Relaxed structures: TiMo2TaS8

In TiMo2TaS8, one Mo atom in 6 was replaced by Fe, Sb or Re. All runs used one cell of 36 atoms, in which the atoms and the lattice relaxed.

TiMo2TaS8 (P-6m2), relaxed in rVV10:
{"group": "P-6m2", "cell": {"a": 3.289, "c": 24.576}, "sites": [["Mo", "2i", "2/3", "1/3", 0.2514], ["S", "2h", "1/3", "2/3", 0.1883], ["S", "2h", "1/3", "2/3", 0.3145], ["S", "2i", "2/3", "1/3", 0.0651], ["S", "2i", "2/3", "1/3", 0.4377], ["Ta", "1c", "1/3", "2/3", 0], ["Ti", "1d", "1/3", "2/3", 0.5]]}

Fe substituting for Mo in TiMo2TaS8 (P-6m2), 1 in 6, spin-polarized, relaxed in rVV10:
{"group": "P31m", "cell": {"a": 5.7, "c": 24.384}, "sites": [["Fe", "1a", 0, 0, 0.2513], ["Mo", "1a", 0, 0, 0.7488], ["Mo", "2b", "1/3", "2/3", 0.2514], ["Mo", "2b", "1/3", "2/3", 0.7488], ["S", "1a", 0, 0, 0.0674], ["S", "1a", 0, 0, 0.4353], ["S", "1a", 0, 0, 0.5606], ["S", "1a", 0, 0, 0.9364], ["S", "2b", "1/3", "2/3", 0.0676], ["S", "2b", "1/3", "2/3", 0.4349], ["S", "2b", "1/3", "2/3", 0.5605], ["S", "2b", "1/3", "2/3", 0.9365], ["S", "3c", 0, 0.3205, 0.3125], ["S", "3c", 0, 0.3206, 0.1902], ["S", "3c", 0, 0.3333, 0.6852], ["S", "3c", 0, 0.3333, 0.8124], ["Ta", "3c", 0, 0.3333, 0.0019], ["Ti", "3c", 0, 0.3334, 0.498]]}

Fe substituting for Mo in TiMo2TaS8 (P-6m2), 1 in 6, spin-polarized, relaxed in r2SCAN+rVV10:
{"group": "P31m", "cell": {"a": 5.635, "c": 24.429}, "sites": [["Fe", "1a", 0, 0, 0.2511], ["Mo", "1a", 0, 0, 0.749], ["Mo", "2b", "1/3", "2/3", 0.2511], ["Mo", "2b", "1/3", "2/3", 0.749], ["S", "1a", 0, 0, 0.0663], ["S", "1a", 0, 0, 0.4362], ["S", "1a", 0, 0, 0.5601], ["S", "1a", 0, 0, 0.9373], ["S", "2b", "1/3", "2/3", 0.0665], ["S", "2b", "1/3", "2/3", 0.4359], ["S", "2b", "1/3", "2/3", 0.56], ["S", "2b", "1/3", "2/3", 0.9374], ["S", "3c", 0, 0.3215, 0.3113], ["S", "3c", 0, 0.3217, 0.1908], ["S", "3c", 0, 0.3333, 0.6864], ["S", "3c", 0, 0.3333, 0.8117], ["Ta", "3c", 0, 0.3333, 0.0018], ["Ti", "3c", 0, 0.3334, 0.4981]]}

Sb substituting for Mo in TiMo2TaS8 (P-6m2), 1 in 6, relaxed in rVV10:
{"group": "P31m", "cell": {"a": 5.796, "c": 24.475}, "sites": [["Mo", "1a", 0, 0, 0.7486], ["Mo", "2b", "1/3", "2/3", 0.2513], ["Mo", "2b", "1/3", "2/3", 0.7486], ["S", "1a", 0, 0, 0.0644], ["S", "1a", 0, 0, 0.4383], ["S", "1a", 0, 0, 0.5625], ["S", "1a", 0, 0, 0.935], ["S", "2b", "1/3", "2/3", 0.064], ["S", "2b", "1/3", "2/3", 0.4387], ["S", "2b", "1/3", "2/3", 0.5626], ["S", "2b", "1/3", "2/3", 0.935], ["S", "3c", 0, 0.3333, 0.8113], ["S", "3c", 0, 0.3334, 0.6859], ["S", "3c", 0, 0.3698, 0.3164], ["S", "3c", 0, 0.3698, 0.186], ["Sb", "1a", 0, 0, 0.2513], ["Ta", "3c", 0, 0.3332, 0.9996], ["Ti", "3c", 0, 0.3332, 0.5006]]}

Sb substituting for Mo in TiMo2TaS8 (P-6m2), 1 in 6, relaxed in r2SCAN+rVV10:
{"group": "P31m", "cell": {"a": 5.717, "c": 24.539}, "sites": [["Mo", "1a", 0, 0, 0.749], ["Mo", "2b", "1/3", "2/3", 0.2508], ["Mo", "2b", "1/3", "2/3", 0.749], ["S", "1a", 0, 0, 0.0634], ["S", "1a", 0, 0, 0.4391], ["S", "1a", 0, 0, 0.5618], ["S", "1a", 0, 0, 0.9361], ["S", "2b", "1/3", "2/3", 0.0631], ["S", "2b", "1/3", "2/3", 0.4394], ["S", "2b", "1/3", "2/3", 0.5618], ["S", "2b", "1/3", "2/3", 0.9361], ["S", "3c", 0, "1/3", 0.8108], ["S", "3c", 0, 0.3333, 0.6873], ["S", "3c", 0, 0.3638, 0.3146], ["S", "3c", 0, 0.3641, 0.1869], ["Sb", "1a", 0, 0, 0.2507], ["Ta", "3c", 0, 0.3332, 0.9997], ["Ti", "3c", 0, 0.3332, 0.5006]]}

Re substituting for Mo in TiMo2TaS8 (P-6m2), 1 in 6, spin-polarized, relaxed in rVV10:
{"group": "P31m", "cell": {"a": 5.697, "c": 24.43}, "sites": [["Mo", "1a", 0, 0, 0.7489], ["Mo", "2b", "1/3", "2/3", 0.2512], ["Mo", "2b", "1/3", "2/3", 0.7489], ["Re", "1a", 0, 0, 0.2512], ["S", "1a", 0, 0, 0.0671], ["S", "1a", 0, 0, 0.4355], ["S", "1a", 0, 0, 0.5608], ["S", "1a", 0, 0, 0.9362], ["S", "2b", "1/3", "2/3", 0.0671], ["S", "2b", "1/3", "2/3", 0.4355], ["S", "2b", "1/3", "2/3", 0.5608], ["S", "2b", "1/3", "2/3", 0.9362], ["S", "3c", 0, 0.3295, 0.1881], ["S", "3c", 0, 0.3295, 0.3144], ["S", "3c", 0, "1/3", 0.6853], ["S", "3c", 0, 0.3333, 0.8124], ["Ta", "3c", 0, 0.3333, 0.0014], ["Ti", "3c", 0, 0.3334, 0.4986]]}

Re substituting for Mo in TiMo2TaS8 (P-6m2), 1 in 6, spin-polarized, relaxed in r2SCAN+rVV10:
{"group": "P31m", "cell": {"a": 5.628, "c": 24.429}, "sites": [["Mo", "1a", 0, 0, 0.7492], ["Mo", "2b", "1/3", "2/3", 0.251], ["Mo", "2b", "1/3", "2/3", 0.7492], ["Re", "1a", 0, 0, 0.251], ["S", "1a", 0, 0, 0.0665], ["S", "1a", 0, 0, 0.4358], ["S", "1a", 0, 0, 0.5598], ["S", "1a", 0, 0, 0.9374], ["S", "2b", "1/3", "2/3", 0.0665], ["S", "2b", "1/3", "2/3", 0.4357], ["S", "2b", "1/3", "2/3", 0.5598], ["S", "2b", "1/3", "2/3", 0.9375], ["S", "3c", 0, 0.3291, 0.1889], ["S", "3c", 0, 0.3291, 0.3131], ["S", "3c", 0, "1/3", 0.6865], ["S", "3c", 0, 0.3333, 0.8119], ["Ta", "3c", 0, 0.3333, 0.0017], ["Ti", "3c", 0, 0.3334, 0.4982]]}
